Relaxed structures: LaNi4Si

In LaNi4Si, a fraction x of the Si atoms was replaced by Ge. Every composition used one cell of 12 atoms with 2 of these sites, and the atoms and the lattice relaxed.

LaNi4Si (Cmmm), relaxed in BEEF-vdW (VASP):
{"group": "Cmmm", "cell": {"a": 5.278, "b": 8.339, "c": 4.006}, "sites": [["La", "2a", 0, 0, 0], ["Ni", "4f", 0.25, 0.25, 0.5], ["Ni", "4i", 0, 0.3438, 0], ["Si", "2c", 0, 0.5, 0.5]]}

LaNi4Si (Cmmm), relaxed in r2SCAN+rVV10 (our DFT code):
{"group": "Cmmm", "cell": {"a": 5.188, "b": 8.198, "c": 3.945}, "sites": [["La", "2a", 0, 0, 0], ["Ni", "4f", 0.25, 0.25, 0.5], ["Ni", "4i", 0, 0.3417, 0], ["Si", "2c", 0, 0.5, 0.5]]}

La2Ni8SiGe (Immm), relaxed in PBEsol (our DFT code):
{"group": "Immm", "cell": {"a": 5.142, "b": 7.943, "c": 8.261}, "sites": [["Ge", "2b", 0, 0.5, 0.5], ["La", "4g", 0, 0.2503, 0], ["Ni", "8l", 0, 0.2482, 0.3378], ["Ni", "8m", 0.2499, 0.5, 0.2447], ["Si", "2c", 0, 0, 0.5]]}

La2Ni8SiGe (Immm), relaxed in BEEF-vdW (VASP):
{"group": "Immm", "cell": {"a": 5.26, "b": 8.089, "c": 8.427}, "sites": [["Ge", "2b", 0, 0.5, 0.5], ["La", "4g", 0, 0.2507, 0], ["Ni", "8l", 0, 0.2478, 0.3405], ["Ni", "8m", 0.25, 0, 0.2556], ["Si", "2c", 0, 0, 0.5]]}

La2Ni8SiGe (Immm), relaxed in r2SCAN+rVV10 (our DFT code):
{"group": "Immm", "cell": {"a": 5.166, "b": 7.953, "c": 8.28}, "sites": [["Ge", "2b", 0, 0.5, 0.5], ["La", "4g", 0, 0.2502, 0], ["Ni", "8l", 0, 0.2481, 0.3381], ["Ni", "8m", 0.2499, 0, 0.2552], ["Si", "2c", 0, 0, 0.5]]}

La2Ni8SiGe (Immm), relaxed in HSE06 (our DFT code):
{"group": "Immm", "cell": {"a": 5.233, "b": 8.027, "c": 8.183}, "sites": [["Ge", "2b", 0, 0.5, 0.5], ["La", "4g", 0, 0.2508, 0], ["Ni", "8l", 0, 0.2478, 0.3412], ["Ni", "8m", 0.2497, 0, 0.2553], ["Si", "2c", 0, 0, 0.5]]}

LaNi4Ge (Cmmm), relaxed in BEEF-vdW (VASP):
{"group": "Cmmm", "cell": {"a": 5.24, "b": 8.532, "c": 4.074}, "sites": [["Ge", "2c", 0, 0.5, 0.5], ["La", "2a", 0, 0, 0], ["Ni", "4f", 0.25, 0.25, 0.5], ["Ni", "4i", 0, 0.3361, 0]]}
